Crystal record: LiTiRuP (F-43m)

This crystal was built from LiTiRuSb (F-43m) by replacing Sb by P.

How was it computed?
Structure relaxed by r2SCAN in the program VASP. Also run on that structure: the hybrid HSE06 (VASP).

Computing times, on virtual CPUs of a shared Intel Xeon server
Method | k-points | One run
r2SCAN (VASP) | 8×8×8 | not given
SCAN (GPAW) | 8×8×8 | 75 s on 2 CPUs
M08-SO (VASP) | 5×5×5 | not given
HSE06 (VASP) | 5×5×5 | not given
RPA@r2SCAN (VASP) | n/a | not given
One run is the wall time to compute the 4-atom cell from scratch, at fixed geometry with those k-points, plus any analysis of its bands, orbitals and charges, which differs between methods. The RPA's time for a cell covers about twenty starts of its program, on the primitive cell and several k-meshes, which count as one run.

The formation energy's elemental references include orthorhombic P. A mobility here is the drift mobility that phonons alone allow, with no impurities, defects or alloy disorder; a Hall mobility can be 0.6 to 2 times that. It is from the Boltzmann equation at the r2SCAN geometry, with bands fitted to a separate HSE06 run and spin–orbit coupling added. The phonons and couplings are PBEsol's, as the program for them takes no meta-GGA. The phonons are adjusted to match the speeds of sound and zone-centre vibrations of r2SCAN (VASP), and PBEsol's permittivity is lowered by a rule tuned to measured ones. In tests with r2SCAN the mobility was 0.7 to 1.2 times the highest measured one for the purest crystals (Si, Ge, GaAs and InP). Across 33 crystals this ratio was typically 1.3, as it was with PBEsol, and between 0.8 and 5 in four cases out of five. A change of under about 10% can be numerical. For electrons, two kinds of valley lie so close in energy that HSE06's usual error could change the mobility greatly.

Where are the atoms?
The crystal is cubic (F-43m). Its primitive cell in fractional coordinates:
a, b, c = 4.15, 4.15, 4.15 Å; α, β, γ = 60°, 60°, 60°
Li 0 0 0
Ti 0.75 0.75 0.75
Ru 0.5 0.5 0.5
P 0.25 0.25 0.25

What does the calculation predict?
Band gap (eV): r2SCAN gives 1.21, HSE06 gives 1.82
Formation energy (eV/atom): r2SCAN gives −0.753
Volume per atom (Å³): r2SCAN gives 12.63
Electron mobility at 300 K (mean over directions), in cm²/(V s): r2SCAN gives 74.5

In r2SCAN the gap is indirect; the valence edge is mainly Ru d and Ti d; the conduction edge is mainly Ti d. M08-SO typically makes a semiconductor's gap 1.7 eV too wide. The hybrid M08-SO in the program VASP disagrees on the band gap, giving 4.18 eV.

What is known of its stability?
At 0 K, r2SCAN finds no imaginary vibration at the zone centre. The RPA's numerical error is about 5 meV per atom in a crystal with a clear gap and 15 in one without, or at times three times that, so it doesn't resolve smaller differences. In RPA@r2SCAN (VASP), at the r2SCAN geometry, this crystal's formation energy from the elements is −0.651 eV/atom.